Tetragonal Ni3FePt4 from first principles

Ni3FePt4 was built from Mn3FeCo4 (P4/mmm) by replacing Co by Pt, then replacing Mn by Ni.

We optimised the atoms and lattice with plane-wave r2SCAN in our DFT code, keeping the symmetry. We then ran PBEsol+SOC (VASP) on the result. For comparison we relaxed it with the hybrid HISS (our DFT code) and PBEsol (our DFT code).

Computing times, on virtual CPUs of a shared AMD EPYC server
Method | k-points | One run
r2SCAN (our DFT code) | 12×12×3 | 2.2 min on 1 CPU
PBEsol (our DFT code) | 12×12×3 | 76 s on 1 CPU
PBEsol+SOC (VASP) | 12×12×3 | not given
OFR2 (VASP) | 12×12×3 | not given
LAK (VASP) | 12×12×3 | not given
HISS (our DFT code) | 10×10×3 | 59 s on 12 CPUs
PBEsol+DMFT (w2dynamics) | 14×14×2 | not given
One run is the wall time to compute the 8-atom cell from scratch, at fixed geometry with those k-points, plus any analysis of its bands, orbitals and charges, which differs between methods. DMFT's k-points and times are for primitive cells, which can have fewer atoms, and one run covers its bands and all the iterations of its loop.

r2SCAN tends to overstate a metal's moments. HISS tends to make a metal's bands too wide and its moments too large, so a GGA is often nearer to measurement. HISS is a doubly range-separated hybrid on PBE, with exact exchange only at middle range. The density of states is a broadened average over interpolated bands, and can be 20% or more from the value at the Fermi level itself. The spins were started parallel, and another order may lie lower.

{"space_group": "P4/mmm (No. 123)", "abc_angstrom": [2.713, 2.713, 14.474], "angles": [90, 90, 90], "sites": [["Ni", "1a", 0, 0, 0], ["Ni", "2g", 0, 0, 0.246], ["Fe", "1b", 0, 0, 0.5], ["Pt", "2h", 0.5, 0.5, 0.1229], ["Pt", "2h", 0.5, 0.5, 0.3718]]}

Property | r2SCAN | HISS | PBEsol | PBEsol+SOC
Formation energy (eV/atom) | −0.183 | n/a | −0.118 | n/a
Spin moment per atom (μB) | 0.93 | 1.09 | 0.77 | 0.74
Volume per atom (Å³) | 13.31 | 13.90 | 12.99 | n/a
Bulk modulus (GPa) | 230 | n/a | 244 | n/a
Density of states at E_F (states/eV per atom) | 0.94 | 0.27 | 1.33 | 1.40
Shear modulus (GPa) | 97 | n/a | 106 | n/a
Debye temperature from elasticity (K) | 349 | n/a | 363 | n/a

It has no band gap in r2SCAN, and the states at the Fermi level are mainly Ni d and Pt d. It has none in HISS either. Dynamical mean-field theory (PBEsol+DMFT in w2dynamics; U = 6.6 eV and J = 0.82 eV on Fe d; U = 8.5 eV and J = 0.93 eV on Ni d) describes the paramagnet at 600 K. Such results depend on U and J. The paramagnet is a metal whose carriers scatter off the localised d electrons of Fe, so no mass enhancement is given. It has unscreened d moments of up to 2.7 μB.

At 0 K, PBEsol finds no imaginary vibration at the zone centre.